Crystal record: YInGa2O6 (R3)

YInGa2O6 was built from ScInGa2O6 (R3; itself made from In2O3 by substitution) by replacing Sc by Y.

The geometry is from PBE (VASP, 520 eV cutoff) under symmetry constraints. Single-point runs followed with the hybrid HSE03 (VASP) and r2SCAN (GPAW). Values from the machine-learned potential MACE-MPA-0 follow a separate relaxation.

Computing times, on virtual CPUs of a shared server
Method | k-points | One run
PBE (VASP) | 6×6×6 | not given
r2SCAN (GPAW) | 6×6×6 | 11 min on 2 CPUs
HSE03 (VASP) | 3×3×3 | not given
MACE-MPA-0 | n/a | under 1 s on 1 CPU
One run is the wall time to compute the 10-atom cell from scratch, at fixed geometry with those k-points, plus any analysis of its bands, orbitals and charges, which differs between methods.

In PBE, the valence edge lies off the points of symmetry and was only roughly located, which at times puts the hole mass 10% or more off.

Trigonal, R3 (No. 146, hexagonal axes), with a = 5.406 Å, c = 14.243 Å
O 9b (0.3275, 0.3252, 0.2512), 9b (0.3988, 0.0511, 0.0830)
Y 3a (0, 0, 0.1377)
Ga 3a (0, 0, 0.6476), 3a (0, 0, 0.8566)
In 3a (0, 0, 0.3554)

Y has 6 O at 2.18 to 2.39 Å; In has 6 O at 2.11 to 2.31 Å; Ga has 6 O at 2.01 to 2.13 Å.

Band gap (eV): PBE gives 2.18, HSE03 gives 3.51, r2SCAN gives 2.74
Formation energy (eV/atom): PBE gives −2.118, MACE-MPA-0 gives −2.267
Volume per atom (Å³): PBE gives 12.02, MACE-MPA-0 gives 12.00
Bulk modulus (GPa): MACE-MPA-0 gives 163
Harmonic-mean electron mass (m_e): PBE gives 0.270
Harmonic-mean hole mass (m_e): PBE gives 2.01

In PBE the gap is indirect; the valence edge is mainly O p.

At 0 K, MACE-MPA-0 finds no imaginary vibration in a supercell of 80 atoms.